Relaxed structures: Hf2TaSe4Te2

One point defect at a time was put into Hf2TaSe4Te2: Se vacancy (site 2 of 4); Se vacancy (site 3 of 4); Ta vacancy. The perfect cell has 36 atoms. Its lattice was held, and the atoms relaxed.

A neutral Se vacancy (site 2 of 4) in Hf2TaSe4Te2 (P3m1), 36-atom cell, relaxed in r2SCAN+D3(BJ):
{"group": "P3m1", "cell": {"a": 7.465, "c": 19.28}, "sites": [["Hf", "1a", 0, 0, 0.0105], ["Hf", "1a", 0, 0, 0.3303], ["Hf", "3d", 0, 0.5, 0.0104], ["Hf", "3d", 0.0043, 0.5021, 0.3289], ["Se", "1b", "1/3", "2/3", 0.0893], ["Se", "1b", "1/3", "2/3", 0.7488], ["Se", "1c", "2/3", "1/3", 0.2497], ["Se", "3d", 0.1658, 0.3316, 0.2491], ["Se", "3d", 0.3322, 0.1661, 0.7486], ["Se", "3d", 0.3334, 0.1667, 0.0895], ["Se", "3d", 0.3354, 0.1677, 0.4113], ["Ta", "1a", 0, 0, 0.6702], ["Ta", "3d", 0.5003, 0.0006, 0.6715], ["Te", "1c", "2/3", "1/3", 0.5778], ["Te", "1c", "2/3", "1/3", 0.9128], ["Te", "3d", 0.1666, 0.3332, 0.9128], ["Te", "3d", 0.1677, 0.3353, 0.5772]]}

A neutral Se vacancy (site 2 of 4) in Hf2TaSe4Te2 (P3m1), 36-atom cell, relaxed in rVV10:
{"group": "P3m1", "cell": {"a": 7.547, "c": 19.334}, "sites": [["Hf", "1c", "2/3", "1/3", 0.0113], ["Hf", "1c", "2/3", "1/3", 0.3311], ["Hf", "3d", 0.1659, 0.3319, 0.3285], ["Hf", "3d", 0.1666, 0.3332, 0.0111], ["Se", "1a", 0, 0, 0.0915], ["Se", "1a", 0, 0, 0.75], ["Se", "1b", "1/3", "2/3", 0.2483], ["Se", "3d", 0.0001, 0.5, 0.0917], ["Se", "3d", 0.0022, 0.5011, 0.4129], ["Se", "3d", 0.3338, 0.1669, 0.2478], ["Se", "3d", 0.5007, 0.0013, 0.7497], ["Ta", "1c", "2/3", "1/3", 0.6696], ["Ta", "3d", 0.1671, 0.3342, 0.6712], ["Te", "1b", "1/3", "2/3", 0.5756], ["Te", "1b", "1/3", "2/3", 0.9117], ["Te", "3d", 0.3309, 0.1654, 0.5749], ["Te", "3d", 0.3335, 0.1667, 0.9117]]}

A neutral Se vacancy (site 3 of 4) in Hf2TaSe4Te2 (P3m1), 36-atom cell, relaxed in r2SCAN+D3(BJ):
{"group": "P3m1", "cell": {"a": 7.465, "c": 19.28}, "sites": [["Hf", "1a", 0, 0, 0.0087], ["Hf", "1a", 0, 0, 0.3282], ["Hf", "3d", 0.0053, 0.5026, 0.0094], ["Hf", "3d", 0.5, 0.0001, 0.3295], ["Se", "1b", "1/3", "2/3", 0.411], ["Se", "1b", "1/3", "2/3", 0.7498], ["Se", "1c", "2/3", "1/3", 0.2483], ["Se", "3d", 0.1674, 0.3348, 0.2478], ["Se", "3d", 0.3323, 0.1661, 0.4105], ["Se", "3d", 0.3335, 0.1668, 0.7501], ["Se", "3d", 0.3351, 0.1675, 0.0886], ["Ta", "1a", 0, 0, 0.6725], ["Ta", "3d", 0.5002, 0.0004, 0.6724], ["Te", "1c", "2/3", "1/3", 0.5785], ["Te", "1c", "2/3", "1/3", 0.9145], ["Te", "3d", 0.1666, 0.3331, 0.5786], ["Te", "3d", 0.1669, 0.3339, 0.9122]]}

A neutral Se vacancy (site 3 of 4) in Hf2TaSe4Te2 (P3m1), 36-atom cell, relaxed in rVV10:
{"group": "P3m1", "cell": {"a": 7.547, "c": 19.334}, "sites": [["Hf", "1c", "2/3", "1/3", 0.0102], ["Hf", "1c", "2/3", "1/3", 0.3277], ["Hf", "3d", 0.1644, 0.3288, 0.0099], ["Hf", "3d", 0.1667, 0.3335, 0.3294], ["Se", "1a", 0, 0, 0.4124], ["Se", "1a", 0, 0, 0.7511], ["Se", "1b", "1/3", "2/3", 0.2468], ["Se", "3d", 0.0002, 0.5001, 0.7514], ["Se", "3d", 0.002, 0.501, 0.0907], ["Se", "3d", 0.3315, 0.1658, 0.2461], ["Se", "3d", 0.5006, 0.0012, 0.4119], ["Ta", "1c", "2/3", "1/3", 0.6723], ["Ta", "3d", 0.1666, 0.3332, 0.672], ["Te", "1b", "1/3", "2/3", 0.5765], ["Te", "1b", "1/3", "2/3", 0.9139], ["Te", "3d", 0.3328, 0.1664, 0.9113], ["Te", "3d", 0.3336, 0.1668, 0.5765]]}

A neutral Ta vacancy in Hf2TaSe4Te2 (P3m1), 36-atom cell, relaxed in r2SCAN+D3(BJ):
{"group": "P3m1", "cell": {"a": 7.465, "c": 19.28}, "sites": [["Hf", "1a", 0, 0, 0.0089], ["Hf", "1a", 0, 0, 0.3292], ["Hf", "3d", 0.0003, 0.5001, 0.3285], ["Hf", "3d", 0.5002, 0.0005, 0.0088], ["Se", "1b", "1/3", "2/3", 0.0875], ["Se", "1b", "1/3", "2/3", 0.4089], ["Se", "1b", "1/3", "2/3", 0.7501], ["Se", "1c", "2/3", "1/3", 0.2472], ["Se", "3d", 0.1662, 0.3324, 0.2474], ["Se", "3d", 0.3274, 0.1637, 0.7464], ["Se", "3d", 0.3333, 0.1666, 0.0878], ["Se", "3d", 0.3337, 0.1669, 0.4101], ["Ta", "3d", 0.5068, 0.0137, 0.6798], ["Te", "1c", "2/3", "1/3", 0.5803], ["Te", "1c", "2/3", "1/3", 0.9108], ["Te", "3d", 0.1665, 0.3331, 0.9112], ["Te", "3d", 0.1804, 0.3608, 0.582]]}

A neutral Ta vacancy in Hf2TaSe4Te2 (P3m1), 36-atom cell, relaxed in rVV10:
{"group": "P3m1", "cell": {"a": 7.547, "c": 19.334}, "sites": [["Hf", "1b", "1/3", "2/3", 0.0097], ["Hf", "1b", "1/3", "2/3", 0.3295], ["Hf", "3d", 0.3327, 0.1664, 0.0096], ["Hf", "3d", 0.3337, 0.1669, 0.3286], ["Se", "1a", 0, 0, 0.2459], ["Se", "1c", "2/3", "1/3", 0.0896], ["Se", "1c", "2/3", "1/3", 0.4105], ["Se", "1c", "2/3", "1/3", 0.7509], ["Se", "3d", 0.0011, 0.5006, 0.2461], ["Se", "3d", 0.1664, 0.3329, 0.4118], ["Se", "3d", 0.1667, 0.3334, 0.0899], ["Se", "3d", 0.1702, 0.3404, 0.747], ["Ta", "3d", 0.3191, 0.1595, 0.6789], ["Te", "1a", 0, 0, 0.5777], ["Te", "1a", 0, 0, 0.9095], ["Te", "3d", 0.0003, 0.5001, 0.91], ["Te", "3d", 0.5112, 0.0224, 0.5798]]}
